Relaxed structures: Hf3TiSi8

Biaxial strain was applied to Hf3TiSi8 in the (001) plane. Positive strain is tensile. Indices refer to the conventional cell of the ordered crystal (C222). The atoms and the rest of the lattice relaxed, so that the only stress is the imposed one.

Hf3TiSi8 (C222), +1% biaxial strain in the (001) plane, relaxed in PBE (VASP):
{"group": "C222", "cell": {"a": 8.631, "b": 8.926, "c": 4.979}, "sites": [["Hf", "2b", 0, 0.5, 0], ["Hf", "4k", 0.25, 0.25, 0.2484], ["Si", "4e", 0.1531, 0, 0], ["Si", "4f", 0.1602, 0.5, 0.5], ["Si", "8l", 0.0916, 0.245, 0.7455], ["Ti", "2d", 0, 0, 0.5]]}

Hf3TiSi8 (C222), +2% biaxial strain in the (001) plane, relaxed in PBE (VASP):
{"group": "C222", "cell": {"a": 8.716, "b": 9.015, "c": 4.962}, "sites": [["Hf", "2b", 0, 0.5, 0], ["Hf", "4k", 0.25, 0.25, 0.2484], ["Si", "4e", 0.1527, 0, 0], ["Si", "4f", 0.1601, 0.5, 0.5], ["Si", "8l", 0.0916, 0.245, 0.7458], ["Ti", "2d", 0, 0, 0.5]]}

Hf3TiSi8 (C222), +3% biaxial strain in the (001) plane, relaxed in PBE (VASP):
{"group": "C222", "cell": {"a": 8.801, "b": 9.103, "c": 4.945}, "sites": [["Hf", "2d", 0, 0, 0.5], ["Hf", "4k", 0.25, 0.25, 0.2517], ["Si", "4e", 0.1599, 0, 0], ["Si", "4f", 0.152, 0.5, 0.5], ["Si", "8l", 0.0917, 0.255, 0.754], ["Ti", "2b", 0, 0.5, 0]]}

Hf3TiSi8 (C222), +3% biaxial strain in the (001) plane, other dimensions held, relaxed in PBE (VASP):
{"group": "C222", "cell": {"a": 8.801, "b": 9.103, "c": 4.995}, "sites": [["Hf", "2d", 0, 0, 0.5], ["Hf", "4k", 0.25, 0.25, 0.2515], ["Si", "4e", 0.1592, 0, 0], ["Si", "4f", 0.1522, 0.5, 0.5], ["Si", "8l", 0.0921, 0.255, 0.754], ["Ti", "2b", 0, 0.5, 0]]}
